Relaxed structures: YbAl2

In YbAl2, one Al atom in 16 was replaced by Si, Ni or Cd. All runs used one cell of 24 atoms, in which the atoms and the lattice relaxed.

YbAl2 (Fd-3m), relaxed in r2SCAN:
{"group": "Fd-3m", "origin": 2, "cell": {"a": 7.825}, "sites": [["Al", "16c", 0, 0, 0], ["Yb", "8b", 0.125, 0.125, 0.625]]}

YbAl2 (Fd-3m), relaxed in PBEsol:
{"group": "Fd-3m", "origin": 2, "cell": {"a": 7.787}, "sites": [["Al", "16c", 0, 0, 0], ["Yb", "8b", 0.125, 0.125, 0.625]]}

YbAl2 (Fd-3m), relaxed in r2SCAN+rVV10:
{"group": "Fd-3m", "origin": 2, "cell": {"a": 7.801}, "sites": [["Al", "16c", 0, 0, 0], ["Yb", "8b", 0.125, 0.125, 0.625]]}

Si substituting for Al in YbAl2 (Fd-3m), 1 in 16, relaxed in r2SCAN:
{"group": "R-3m", "cell": {"a": 11.001, "c": 13.556}, "sites": [["Al", "9e", 0, 0.5, 0], ["Al", "18g", 0, 0.2513, 0.5], ["Al", "18h", 0.0828, 0.1657, 0.1674], ["Si", "3a", 0, 0, 0], ["Yb", "6c", 0, 0, 0.3751], ["Yb", "18h", 0.0032, 0.5016, 0.6255]]}

Si substituting for Al in YbAl2 (Fd-3m), 1 in 16, relaxed in PBEsol:
{"group": "R-3m", "cell": {"a": 10.95, "c": 13.477}, "sites": [["Al", "9e", 0, 0.5, 0], ["Al", "18g", 0, 0.2513, 0.5], ["Al", "18h", 0.0829, 0.1657, 0.1669], ["Si", "3a", 0, 0, 0], ["Yb", "6c", 0, 0, 0.3749], ["Yb", "18h", 0.0034, 0.5017, 0.6255]]}

Si substituting for Al in YbAl2 (Fd-3m), 1 in 16, relaxed in r2SCAN+rVV10:
{"group": "R-3m", "cell": {"a": 10.968, "c": 13.51}, "sites": [["Al", "9e", 0, 0.5, 0], ["Al", "18g", 0, 0.2513, 0.5], ["Al", "18h", 0.0828, 0.1657, 0.1673], ["Si", "3a", 0, 0, 0], ["Yb", "6c", 0, 0, 0.3751], ["Yb", "18h", 0.0032, 0.5016, 0.6255]]}

Ni substituting for Al in YbAl2 (Fd-3m), 1 in 16, relaxed in r2SCAN:
{"group": "R-3m", "cell": {"a": 11.044, "c": 13.338}, "sites": [["Al", "9e", 0, 0.5, 0], ["Al", "18g", 0, 0.2512, 0.5], ["Al", "18h", 0.0813, 0.1626, 0.1574], ["Ni", "3a", 0, 0, 0], ["Yb", "6c", 0, 0, 0.3745], ["Yb", "18h", 0.0029, 0.5014, 0.3756]]}

Ni substituting for Al in YbAl2 (Fd-3m), 1 in 16, relaxed in PBEsol:
{"group": "R-3m", "cell": {"a": 10.993, "c": 13.264}, "sites": [["Al", "9e", 0, 0.5, 0], ["Al", "18g", 0, 0.2512, 0.5], ["Al", "18h", 0.0814, 0.1628, 0.1566], ["Ni", "3a", 0, 0, 0], ["Yb", "6c", 0, 0, 0.3743], ["Yb", "18h", 0.0032, 0.5016, 0.3757]]}

Ni substituting for Al in YbAl2 (Fd-3m), 1 in 16, relaxed in r2SCAN+rVV10:
{"group": "R-3m", "cell": {"a": 11.009, "c": 13.293}, "sites": [["Al", "9e", 0, 0.5, 0], ["Al", "18g", 0, 0.2511, 0.5], ["Al", "18h", 0.0813, 0.1626, 0.1574], ["Ni", "3a", 0, 0, 0], ["Yb", "6c", 0, 0, 0.3744], ["Yb", "18h", 0.0028, 0.5014, 0.3757]]}

Cd substituting for Al in YbAl2 (Fd-3m), 1 in 16, relaxed in r2SCAN:
{"group": "R-3m", "cell": {"a": 11.119, "c": 13.597}, "sites": [["Al", "9e", 0, 0.5, 0], ["Al", "18g", 0, 0.2499, 0.5], ["Al", "18h", 0.0836, 0.1672, 0.1694], ["Cd", "3a", 0, 0, 0], ["Yb", "6c", 0, 0, 0.3766], ["Yb", "18h", 0.0035, 0.5017, 0.3757]]}

Cd substituting for Al in YbAl2 (Fd-3m), 1 in 16, relaxed in PBEsol:
{"group": "R-3m", "cell": {"a": 11.061, "c": 13.528}, "sites": [["Al", "9e", 0, 0.5, 0], ["Al", "18g", 0, 0.2499, 0.5], ["Al", "18h", 0.0836, 0.1671, 0.169], ["Cd", "3a", 0, 0, 0], ["Yb", "6c", 0, 0, 0.3765], ["Yb", "18h", 0.0035, 0.5018, 0.3756]]}

Cd substituting for Al in YbAl2 (Fd-3m), 1 in 16, relaxed in r2SCAN+rVV10:
{"group": "R-3m", "cell": {"a": 11.08, "c": 13.555}, "sites": [["Al", "9e", 0, 0.5, 0], ["Al", "18g", 0, 0.2499, 0.5], ["Al", "18h", 0.0836, 0.1672, 0.1692], ["Cd", "3a", 0, 0, 0], ["Yb", "6c", 0, 0, 0.3764], ["Yb", "18h", 0.0034, 0.5017, 0.3756]]}
